Relaxed structures: InGa2N3

Superlattices of InGa2N3 and InAl2N3 were built with (001) interfaces. Each has n planes of Ga and then n of Al, and n was varied. Each stands free: its atoms and lattice relaxed, so the two kinds of layer share one in-plane lattice. The two pure crystals are given unstrained, in the same structure.

InAlGaN3 (Pmm2), 2 + 2 superlattice, relaxed in PBE (VASP):
{"group": "Pmm2", "cell": {"a": 3.279, "b": 9.898, "c": 9.334}, "sites": [["Al", "2g", 0, 0.3299, 0.9977], ["Al", "2h", 0.5, 0.1706, 0.752], ["Ga", "2g", 0, 0.3305, 0.5011], ["Ga", "2h", 0.5, 0.1693, 0.2472], ["In", "1a", 0, 0, 0.5053], ["In", "1a", 0, 0, 0.9925], ["In", "1d", 0.5, 0.5, 0.2437], ["In", "1d", 0.5, 0.5, 0.7537], ["N", "1b", 0, 0.5, 0.3931], ["N", "1b", 0, 0.5, 0.9036], ["N", "1c", 0.5, 0, 0.1404], ["N", "1c", 0.5, 0, 0.6568], ["N", "2g", 0, 0.1774, 0.3668], ["N", "2g", 0, 0.1845, 0.862], ["N", "2h", 0.5, 0.3183, 0.6207], ["N", "2h", 0.5, 0.3197, 0.1078]]}

InAl2N3 (Imm2), relaxed in PBE (VASP):
{"group": "Imm2", "cell": {"a": 3.239, "b": 9.793, "c": 4.615}, "sites": [["Al", "4d", 0, 0.3295, 0.0012], ["In", "2a", 0, 0, 0.0029], ["N", "2b", 0, 0.5, 0.1952], ["N", "4d", 0, 0.1834, 0.2747]]}
